Relaxed structures: Ru3Rh2CoAl6

One point defect at a time was put into Ru3Rh2CoAl6: Co-on-Ru antisite (site 2 of 2); Rh vacancy. The perfect cell has 24 atoms. Its lattice was held, and the atoms relaxed.

A neutral Co-on-Ru antisite (site 2 of 2) in Ru3Rh2CoAl6 (Immm), 24-atom cell, relaxed in r2SCAN:
{"group": "C2/m", "cell": {"a": 7.242, "b": 12.532, "c": 7.242, "beta": 109.57}, "sites": [["Al", "4i", 0.1208, 0, 0.8759], ["Al", "4i", 0.124, 0.5, 0.3792], ["Al", "8j", 0.1261, 0.1631, 0.3742], ["Al", "8j", 0.1266, 0.3358, 0.873], ["Co", "2c", 0, 0, 0.5], ["Co", "4i", 0.2477, 0, 0.2515], ["Rh", "8j", 0.2472, 0.1648, 0.7473], ["Ru", "2b", 0, 0.5, 0], ["Ru", "4g", 0, 0.1662, 0], ["Ru", "4h", 0, 0.3343, 0.5]]}

A neutral Co-on-Ru antisite (site 2 of 2) in Ru3Rh2CoAl6 (Immm), 24-atom cell, relaxed in PBEsol:
{"group": "C2/m", "cell": {"a": 7.23, "b": 12.507, "c": 7.23, "beta": 109.57}, "sites": [["Al", "4i", 0.1207, 0, 0.8755], ["Al", "4i", 0.1243, 0.5, 0.3795], ["Al", "8j", 0.126, 0.1629, 0.3742], ["Al", "8j", 0.1266, 0.3358, 0.873], ["Co", "2c", 0, 0, 0.5], ["Co", "4i", 0.248, 0, 0.2511], ["Rh", "8j", 0.2476, 0.165, 0.7476], ["Ru", "2b", 0, 0.5, 0], ["Ru", "4g", 0, 0.1664, 0], ["Ru", "4h", 0, 0.3339, 0.5]]}

A neutral Co-on-Ru antisite (site 2 of 2) in Ru3Rh2CoAl6 (Immm), 24-atom cell, relaxed in r2SCAN+rVV10:
{"group": "C2/m", "cell": {"a": 7.227, "b": 12.506, "c": 7.227, "beta": 109.57}, "sites": [["Al", "4i", 0.1208, 0, 0.8758], ["Al", "4i", 0.1241, 0.5, 0.3793], ["Al", "8j", 0.1261, 0.163, 0.3742], ["Al", "8j", 0.1266, 0.3359, 0.873], ["Co", "2c", 0, 0, 0.5], ["Co", "4i", 0.2477, 0, 0.2514], ["Rh", "8j", 0.2473, 0.1648, 0.7473], ["Ru", "2b", 0, 0.5, 0], ["Ru", "4g", 0, 0.1663, 0], ["Ru", "4h", 0, 0.3342, 0.5]]}

A neutral Rh vacancy in Ru3Rh2CoAl6 (Immm), 24-atom cell, relaxed in r2SCAN:
23
Lattice="-2.0882 -2.9584 -6.2661 2.0882 2.9584 -6.2661 4.1765 -5.9168 0" pbc="T T T"
Ru 4.183 -5.899 -10.455
Al 2.099 -4.458 -10.475
Al 2.102 -1.471 -10.474
Rh 2.088 -5.917 -8.354
Ru 2.097 -2.954 -8.358
Rh 2.088 0 -8.368
Al 4.173 -4.414 -8.328
Al -0.003 -1.496 -8.325
Al 2.082 -7.424 -6.261
Ru 0.007 -5.909 -6.253
Ru 4.169 -5.924 -6.253
Al 2.094 -4.41 -6.261
Co 4.176 -2.958 -6.265
Al 2.094 -1.517 -6.267
Al 2.082 1.517 -6.267
Co 0 -2.958 -6.249
Al 4.166 -4.417 -4.209
Ru 2.082 -2.976 -4.189
Al -0.014 -1.487 -4.208
Rh 2.088 0 -4.178
Ru 4.168 -5.921 -2.092
Al 2.091 -4.461 -2.062
Al 2.092 -1.462 -2.059

A neutral Rh vacancy in Ru3Rh2CoAl6 (Immm), 24-atom cell, relaxed in PBEsol:
23
Lattice="-2.0846 -2.9534 -6.2534 2.0846 2.9534 -6.2534 4.1692 -5.9068 0" pbc="T T T"
Al 2.109 -4.442 -10.452
Al 2.114 -1.482 -10.451
Ru 0.006 0.005 -10.43
Rh 2.085 0 -8.357
Rh 2.085 -5.907 -8.335
Al 4.166 -4.398 -8.328
Ru 2.088 -2.952 -8.336
Al -0.003 -1.496 -8.307
Co 4.169 -2.953 -6.253
Al 2.09 -1.514 -6.255
Al 2.08 1.514 -6.255
Al 2.08 -7.402 -6.235
Ru 0.001 -5.903 -6.25
Al 2.09 -4.411 -6.235
Co 0 -2.953 -6.227
Ru -0.001 -0.004 -6.25
Al 4.144 -4.418 -4.199
Ru 2.079 -2.958 -4.177
Al -0.029 -1.472 -4.198
Rh 2.085 0 -4.17
Ru 4.166 -5.909 -2.083
Al 2.087 -4.463 -2.075
Al 2.088 -1.458 -2.054

A neutral Rh vacancy in Ru3Rh2CoAl6 (Immm), 24-atom cell, relaxed in r2SCAN+rVV10:
23
Lattice="-2.0839 -2.9522 -6.2529 2.0839 2.9522 -6.2529 4.1678 -5.9044 0" pbc="T T T"
Al 2.098 -4.447 -10.453
Al 2.101 -1.471 -10.451
Ru 4.174 -5.889 -10.432
Rh 2.084 0 -8.351
Rh 2.084 -5.904 -8.336
Al 4.165 -4.403 -8.314
Ru 2.092 -2.948 -8.34
Al -0.003 -1.493 -8.307
Co 4.168 -2.952 -6.252
Al 2.09 -1.514 -6.253
Al 2.078 1.514 -6.253
Al 2.078 -7.407 -6.244
Ru 0.007 -5.898 -6.241
Ru 4.161 -5.911 -6.241
Al 2.09 -4.402 -6.244
Co 0 -2.952 -6.235
Al 4.154 -4.41 -4.2
Ru 2.078 -2.967 -4.179
Al -0.017 -1.482 -4.199
Rh 2.084 0 -4.169
Ru 4.16 -5.908 -2.087
Al 2.087 -4.454 -2.061
Al 2.087 -1.459 -2.055
